Relaxed structures: Zn2C

In Zn2C, one Zn atom in 16 was replaced by Li, Co or Pt. All runs used one cell of 24 atoms, in which the atoms and the lattice relaxed.

Zn2C (Pnnm), relaxed in PBEsol (VASP):
{"group": "Pnnm", "cell": {"a": 4.735, "b": 4.735, "c": 3.279}, "sites": [["C", "2a", 0, 0, 0], ["Zn", "4g", 0.2003, 0.8007, 0.5]]}

Li substituting for Zn in Zn2C (Pnnm), 1 in 16, relaxed in PBEsol (VASP):
24
Lattice="-4.725 4.7239 0 -4.7931 -4.7915 0 4.7591 0.0338 6.4837" pbc="T T T"
Zn -3.339 -1.463 0.043
C -4.75 -0.025 0.008
Zn -6.188 1.387 0.043
Li -3.845 -3.845 1.621
C -2.323 -2.322 1.621
Zn -5.721 -0.995 1.621
Zn -0.894 -0.893 1.621
Zn -3.786 0.939 1.621
C -2.355 2.37 1.621
Zn -1.463 -3.337 3.199
Zn -3.339 -1.463 3.199
C -4.75 -0.025 3.234
Zn -1.397 1.408 3.245
Zn -3.317 3.327 3.246
C -0.051 -0.051 3.325
Zn 0.964 0.964 4.817
Zn -0.953 3.771 4.839
C -2.407 -2.406 4.874
Zn -0.987 -0.986 4.886
Zn -3.795 0.93 4.908
C -2.373 2.352 4.851
C -0.017 4.707 6.401
Zn -1.431 -3.35 6.48
Zn -3.351 -1.43 6.48

Co substituting for Zn in Zn2C (Pnnm), 1 in 16, relaxed in PBEsol (VASP):
{"group": "Imm2", "cell": {"a": 6.744, "b": 13.01, "c": 6.585}, "sites": [["C", "2a", 0, 0, 0.5064], ["C", "2b", 0, 0.5, 0.5114], ["C", "4d", 0, 0.1275, 0.0064], ["C", "4d", 0, 0.2514, 0.4953], ["C", "4d", 0, 0.3829, 0.9744], ["Co", "2b", 0, 0.5, 0.7999], ["Zn", "2a", 0, 0, 0.2021], ["Zn", "2a", 0, 0, 0.8053], ["Zn", "2b", 0, 0.5, 0.2012], ["Zn", "4d", 0, 0.2425, 0.7956], ["Zn", "4d", 0, 0.2585, 0.1943], ["Zn", "8e", 0.199, 0.123, 0.4885], ["Zn", "8e", 0.2002, 0.3767, 0.5218]]}

Pt substituting for Zn in Zn2C (Pnnm), 1 in 16, relaxed in PBEsol (VASP):
24
Lattice="-4.7627 4.7626 0 -4.7754 -4.7751 0 4.769 0.0063 6.5093" pbc="T T T"
C -4.729 -4.729 0.03
Zn -1.434 1.431 0.009
Zn -3.332 3.329 0.009
Pt -3.706 -3.707 1.627
C -2.289 -2.289 1.627
Zn -5.752 -0.989 1.627
Zn -0.908 -0.908 1.627
Zn -3.842 0.921 1.627
C -2.421 2.342 1.627
C 0.046 0.046 3.225
Zn -1.434 1.431 3.246
Zn -3.332 3.329 3.246
Zn -1.472 -3.385 3.259
Zn -3.385 -1.471 3.259
C -4.795 -0.032 3.277
C -2.389 -2.389 4.869
Zn -0.97 -0.971 4.883
Zn -3.815 0.948 4.854
Zn 0.954 0.954 4.91
C -2.383 2.38 4.895
Zn -0.964 3.798 4.881
Zn 1.384 -1.465 6.505
C -0.026 -0.026 6.487
Zn -1.465 1.384 6.505
